Orthorhombic Ta2Mo3W3 from first principles

This crystal was derived from TaW3 (Immm) by making a 2 + 2 superlattice of W and Mo (100) planes.

How was it computed?
r2SCAN: meta-GGA DFT (VASP), gave the structure
PBEsol: plane-wave DFT (Quantum ESPRESSO), relaxed for itself
PET-OMAD-S: machine-learned potential, relaxed for itself

Computing times, on virtual CPUs of a shared Intel Xeon server
Method | k-points | One run
r2SCAN (VASP) | 8×6×4 | not given
r2SCAN (GPAW) | 8×6×4 | 22 min on 8 CPUs
PBEsol (Quantum ESPRESSO) | 8×6×4 | not given
PET-OMAD-S | n/a | under 1 s on 1 CPU
One run is the wall time to compute the 16-atom cell from scratch, at fixed geometry with those k-points, plus any analysis of its bands, orbitals and charges, which differs between methods.

The density of states is a broadened average over interpolated bands, and can be 20% or more from the value at the Fermi level itself.

Where are the atoms?
The crystal is orthorhombic, Pmmn (No. 59, origin choice 1), with a = 4.512 Å, b = 9.042 Å, c = 6.389 Å. Its sites are Ta 2a (0, 0, 0.877), 2a (0, 0, 0.373); Mo 2b (1/2, 0, 0.125), 4e (0, 0.254, 0.125); W 2b (0, 1/2, 0.375), 4e (0, 0.254, 0.625).

What is known of its stability?
At 0 K, PET-OMAD-S finds no imaginary vibration in a supercell of 64 atoms.

What does the calculation predict?
Method | Formation energy (eV/atom) | Volume per atom (Å³) | Bulk modulus (GPa) | Density of states within 0.4 eV of E_F (states/eV per atom)
r2SCAN | −0.112 | 16.29 | n/a | 0.42
PBEsol | −0.111 | 15.92 | n/a | 0.45
PET-OMAD-S | −0.091 | 15.97 | 254 | n/a

It has no band gap in r2SCAN, and the states at the Fermi level are mainly Mo d and W d.